Relaxed structures: B5PAs3Sb

Films of B5PAs3Sb with (11-20) faces were cut to different thicknesses. Each has the bulk's composition, and bare surfaces. Indices refer to the conventional cell of the ordered crystal (R3m). The in-plane lattice was held at the bulk's, and all atoms relaxed.

The (11-20) surface of B5PAs3Sb (R3m), 3.4 Å film, relaxed in r2SCAN:
20
Lattice="14.1111 -0.0008 0 -0.8281 5.8639 0 0 0 14.7026" pbc="T T F"
Sb 8.01 3.919 6.062
As 11.355 0.583 6.403
As 5.488 1.451 6.412
As -0.276 2.927 6.442
P 2.206 5.108 6.685
B 9.925 4.608 7.023
B 13.166 1.14 7.097
B 7.293 2.052 7.089
B 1.547 3.403 7.171
B 3.965 5.592 7.206
B 1.961 0.471 7.532
B 4.379 2.66 7.497
B 12.752 4.072 7.606
B 6.879 4.984 7.614
B 10.339 1.676 7.679
P 2.62 2.176 8.018
As 10.941 3.515 8.3
As 5.074 4.383 8.291
As -0.691 5.859 8.26
Sb 8.424 0.987 8.64

The (11-20) surface of B5PAs3Sb (R3m), 3.4 Å film, relaxed in PBEsol:
20
Lattice="14.0588 0 0 -0.8247 5.8399 0 0 0 14.7026" pbc="T T F"
Sb 7.994 3.886 6.064
As 11.312 0.575 6.391
As 5.476 1.444 6.414
As -0.282 2.922 6.433
P 2.197 5.091 6.683
B 9.888 4.589 7.034
B 13.109 1.144 7.1
B 7.273 2.041 7.105
B 1.532 3.396 7.174
B 3.95 5.572 7.211
B 1.944 0.476 7.528
B 4.363 2.652 7.491
B 12.696 4.064 7.602
B 6.861 4.961 7.598
B 10.3 1.669 7.669
P 2.609 2.171 8.019
As 0.131 0.002 8.27
As 10.9 3.495 8.312
As 5.064 4.364 8.289
Sb 8.407 0.966 8.638

The (11-20) surface of B5PAs3Sb (R3m), 5.1 Å film, relaxed in r2SCAN:
30
Lattice="14.1111 -0.0008 0 -0.8281 5.8639 0 0 0 16.4052" pbc="T T F"
Sb 7.9 4.131 6.082
As 11.364 0.594 6.322
As 5.22 1.704 6.345
As -0.302 2.939 6.33
P 2.078 5.196 6.48
B 7.15 2.139 6.711
B 10.007 4.566 6.842
B 13.267 1.055 6.877
B 3.876 5.653 6.883
B 1.588 3.368 6.967
B 2.237 0.251 8.203
Sb 8.378 1.044 8.203
B 10.626 1.371 8.203
P 2.562 2.229 8.203
B 4.49 2.526 8.203
As 11.013 3.43 8.203
B 13.08 3.742 8.203
As 4.976 4.533 8.203
B 7.02 4.741 8.203
As -0.642 5.787 8.203
B 1.588 3.368 9.438
B 13.267 1.055 9.529
B 3.876 5.653 9.522
B 10.007 4.566 9.563
B 7.15 2.139 9.695
P 2.078 5.196 9.925
As 11.364 0.594 10.084
As 5.22 1.704 10.06
As -0.302 2.939 10.075
Sb 7.9 4.131 10.323

The (11-20) surface of B5PAs3Sb (R3m), 5.1 Å film, relaxed in PBEsol:
30
Lattice="14.0588 0 0 -0.8247 5.8399 0 0 0 16.4052" pbc="T T F"
Sb 7.879 4.126 6.099
As 11.32 0.589 6.319
As 5.189 1.711 6.345
As -0.306 2.93 6.322
P 2.058 5.178 6.483
B 7.114 2.148 6.749
B 13.213 1.057 6.909
B 9.97 4.552 6.888
B 3.848 5.643 6.911
B 1.57 3.36 7.005
B 2.253 0.239 8.203
Sb 8.355 1.034 8.203
B 10.613 1.332 8.203
P 2.553 2.211 8.203
B 4.483 2.506 8.203
As 10.991 3.401 8.203
B 13.07 3.699 8.203
As 4.951 4.516 8.203
B 6.997 4.695 8.203
As -0.63 5.756 8.203
B 1.57 3.36 9.4
B 13.213 1.057 9.496
B 9.97 4.552 9.518
B 3.848 5.643 9.495
B 7.114 2.148 9.656
P 2.058 5.178 9.922
As 11.32 0.589 10.086
As 5.189 1.711 10.061
As -0.306 2.93 10.083
Sb 7.879 4.126 10.306

The (11-20) surface of B5PAs3Sb (R3m), 6.8 Å film, relaxed in r2SCAN:
40
Lattice="14.1111 -0.0008 0 -0.8281 5.8639 0 0 0 18.1078" pbc="T T F"
Sb 7.879 4.146 5.94
As 11.343 0.628 6.346
As 5.2 1.709 6.339
As -0.292 2.955 6.4
P 2.076 5.205 6.612
B 7.159 2.181 6.676
B 9.955 4.576 6.808
B 13.245 1.069 6.912
B 3.893 5.671 6.942
B 1.604 3.364 7.042
B 6.997 4.787 8.042
B 2.169 0.285 8.247
Sb 8.328 1.079 8.162
B 10.553 1.448 8.163
P 2.569 2.255 8.246
B 4.503 2.536 8.196
As 10.936 3.489 8.196
B 12.977 3.805 8.169
As 4.972 4.549 8.188
As -0.705 5.826 8.234
As 11.35 0.557 9.912
B 13.391 0.873 9.939
As 5.386 1.617 9.92
As -0.291 2.894 9.874
B 1.755 3.217 9.861
Sb 7.914 4.011 9.946
B 10.139 4.38 9.945
P 2.155 5.187 9.861
B 4.089 5.468 9.911
B 7.411 1.855 10.066
B 2.018 0.432 11.066
B 4.307 2.739 11.165
B 12.831 4.001 11.196
B 10.369 1.644 11.299
B 6.745 5.113 11.432
P 2.49 2.273 11.496
As 0.122 0.023 11.707
As 10.928 3.56 11.762
As 4.785 4.641 11.769
Sb 8.293 1.214 12.168

The (11-20) surface of B5PAs3Sb (R3m), 6.8 Å film, relaxed in PBEsol:
40
Lattice="14.0588 0 0 -0.8247 5.8399 0 0 0 18.1078" pbc="T T F"
Sb 7.853 4.136 5.942
As 11.294 0.63 6.353
As 5.176 1.71 6.354
As -0.292 2.951 6.412
P 2.066 5.185 6.639
B 7.132 2.185 6.696
B 9.911 4.56 6.822
B 13.189 1.073 6.928
B 3.88 5.654 6.965
B 1.597 3.351 7.068
B 6.982 4.75 8.038
Sb 8.302 1.069 8.165
B 10.516 1.439 8.167
B 4.492 2.519 8.211
As 10.894 3.473 8.2
B 12.927 3.791 8.174
As 4.961 4.521 8.189
As -0.703 5.802 8.24
B 2.158 0.287 8.262
P 2.565 2.237 8.256
B 1.746 3.207 9.846
As 11.306 0.553 9.908
B 13.339 0.871 9.934
As 5.374 1.601 9.919
As -0.291 2.882 9.868
Sb 7.89 3.988 9.943
B 10.103 4.358 9.941
P 2.153 5.157 9.852
B 4.079 5.439 9.897
B 7.394 1.83 10.069
B 2.01 0.431 11.04
B 4.292 2.734 11.143
B 12.777 3.993 11.18
B 10.324 1.64 11.286
B 6.72 5.105 11.412
P 2.478 2.265 11.469
As 0.12 0.031 11.695
As 10.881 3.55 11.754
As 4.764 4.63 11.754
Sb 8.266 1.216 12.166
